Relaxed structures: GaN

The crystal structure of GaN was changed from wurtzite to zinc blende, P63/mmc or WC type. The composition was held, and the atoms and the lattice relaxed within each structure's symmetry.

GaN (P63/mmc), unstable to distortion according to a learned potential, relaxed in AM05 (VASP):
{"group": "P6_3/mmc", "cell": {"a": 3.296, "c": 4.761}, "sites": [["Ga", "2d", "1/3", "2/3", 0.75], ["N", "2c", "1/3", "2/3", 0.25]]}

GaN (P63/mmc), unstable to distortion according to a learned potential, relaxed in r2SCAN (VASP):
{"group": "P6_3/mmc", "cell": {"a": 3.313, "c": 4.728}, "sites": [["Ga", "2d", "1/3", "2/3", 0.75], ["N", "2c", "1/3", "2/3", 0.25]]}

GaN (P63/mmc), unstable to distortion according to a learned potential, relaxed in LDA (SIESTA):
{"group": "P6_3/mmc", "cell": {"a": 3.297, "c": 4.681}, "sites": [["Ga", "2d", "1/3", "2/3", 0.75], ["N", "2c", "1/3", "2/3", 0.25]]}

GaN (P-6m2), unstable to distortion according to a learned potential, relaxed in AM05 (VASP):
{"group": "P-6m2", "cell": {"a": 2.939, "c": 2.653}, "sites": [["Ga", "1a", 0, 0, 0], ["N", "1d", "1/3", "2/3", 0.5]]}

GaN (P-6m2), unstable to distortion according to a learned potential, relaxed in LDA (SIESTA):
{"group": "P-6m2", "cell": {"a": 2.932, "c": 2.655}, "sites": [["Ga", "1a", 0, 0, 0], ["N", "1d", "1/3", "2/3", 0.5]]}
